Computed properties of WNbSi2 (Immm)

WNbSi2 was built from TiNbSi2 (Pmm2; itself made from TiSi by substitution) by replacing Ti by W.

PBEsol: plane-wave DFT, gave the structure
PET-OMat-S: machine-learned potential, relaxed for itself
r2SCAN: meta-GGA DFT, relaxed for itself

Computing times, on virtual CPUs of a shared Intel Xeon (Granite Rapids) server
Method | k-points | One run
PBEsol | 12×12×12 | 1.7 min on 1 CPU
r2SCAN | 12×12×12 | 85 s on 1 CPU
PET-OMat-S | n/a | under 1 s on 1 CPU
One run is the wall time to compute the 4-atom cell from scratch, at fixed geometry with those k-points, plus any analysis of its bands, orbitals and charges, which differs between methods.

A machine-learned potential finds that this structure, once disturbed, distorts and gains at least 119 meV per atom. The density of states is a broadened average over interpolated bands, and can be 20% or more from the value at the Fermi level itself. The Fermi velocity is from interpolated bands, which at times puts it 10 to 20% too low.

The crystal is orthorhombic (Immm). Its primitive cell in JSON:
{"lattice_angstrom": [[2.2914, 1.6846, 3.8362], [-2.2914, -1.6846, 3.8362], [2.2914, -1.6846, -3.8362]], "species": ["Si", "Si", "W", "Nb"], "fractional": [[0.7979, 0.2471, 0.5508], [0.3036, 0.7529, 0.5508], [0.5508, 0.5, 0.0508], [0.0508, 0.0, 0.0508]]}

Property | PBEsol | PET-OMat-S | r2SCAN
Formation energy (eV/atom) | −0.132 | −0.043 | −0.028
Volume per atom (Å³) | 14.81 | 15.29 | 14.98
Bulk modulus (GPa) | 203 | 184 | n/a
Density of states at E_F (states/eV per atom) | 0.55 | n/a | 0.52
Shear modulus (GPa) | 78 | 68 | n/a
Debye temperature from elasticity (K) | 394 | 368 | n/a
Highest phonon at Γ (cm⁻¹) | 404 | 387 | n/a
Mean Fermi velocity (10⁵ m/s) | 6.8 | n/a | 7.2

It has no band gap in PBEsol, and the states at the Fermi level are mainly Nb d and W d.

At 0 K, PBEsol finds it unstable, with imaginary vibration at the zone centre (down to 128i cm⁻¹).